Relaxed structures: Ga2SeS

One point defect at a time was put into Ga2SeS: Se-on-S antisite (site 2 of 4); Se vacancy (site 1 of 4). The perfect cell has 48 atoms. Its lattice was held, and the atoms relaxed.

A neutral Se-on-S antisite (site 2 of 4) in Ga2SeS (P3m1), 48-atom cell, relaxed in PBE+D3(BJ) (GPAW):
{"group": "P31m", "cell": {"a": 6.397, "c": 31.312}, "sites": [["Ga", "1a", 0, 0, 0.2117], ["Ga", "1a", 0, 0, 0.29], ["Ga", "2b", "1/3", "2/3", 0.2119], ["Ga", "2b", "1/3", "2/3", 0.2902], ["Ga", "3c", 0, 0.3333, 0.5386], ["Ga", "3c", 0, "1/3", 0.4604], ["Ga", "3c", 0, 0.3358, 0.9591], ["Ga", "3c", 0, 0.3403, 0.0373], ["Ga", "3c", 0, 0.6666, 0.7889], ["Ga", "3c", 0, 0.6666, 0.7104], ["S", "2b", "1/3", "2/3", 0.0717], ["S", "3c", 0, 0.3331, 0.3239], ["S", "3c", 0, 0.3332, 0.8227], ["S", "3c", 0, 0.3333, 0.6768], ["Se", "1a", 0, 0, 0.0754], ["Se", "1a", 0, 0, 0.9209], ["Se", "2b", "1/3", "2/3", 0.9196], ["Se", "3c", 0, 0.334, 0.1728], ["Se", "3c", 0, 0.6667, 0.4214], ["Se", "3c", 0, 0.6667, 0.5777]]}

A neutral Se vacancy (site 1 of 4) in Ga2SeS (P3m1), 48-atom cell, relaxed in PBE+D3(BJ) (GPAW):
{"group": "P31m", "cell": {"a": 6.397, "c": 31.312}, "sites": [["Ga", "1a", 0, 0, 0.2097], ["Ga", "1a", 0, 0, 0.2882], ["Ga", "2b", "1/3", "2/3", 0.2101], ["Ga", "2b", "1/3", "2/3", 0.2885], ["Ga", "3c", 0, 0.278, 0.956], ["Ga", "3c", 0, 0.3181, 0.0352], ["Ga", "3c", 0, 0.3333, 0.5393], ["Ga", "3c", 0, 0.3333, 0.4611], ["Ga", "3c", 0, 0.666, 0.792], ["Ga", "3c", 0, 0.6661, 0.7134], ["S", "1a", 0, 0, 0.0745], ["S", "2b", "1/3", "2/3", 0.0661], ["S", "3c", 0, 0.3319, 0.8259], ["S", "3c", 0, 0.333, 0.6797], ["S", "3c", 0, 0.333, 0.3222], ["Se", "2b", "1/3", "2/3", 0.922], ["Se", "3c", 0, 0.3343, 0.1708], ["Se", "3c", 0, 0.6667, 0.5786], ["Se", "3c", 0, 0.6667, 0.422]]}
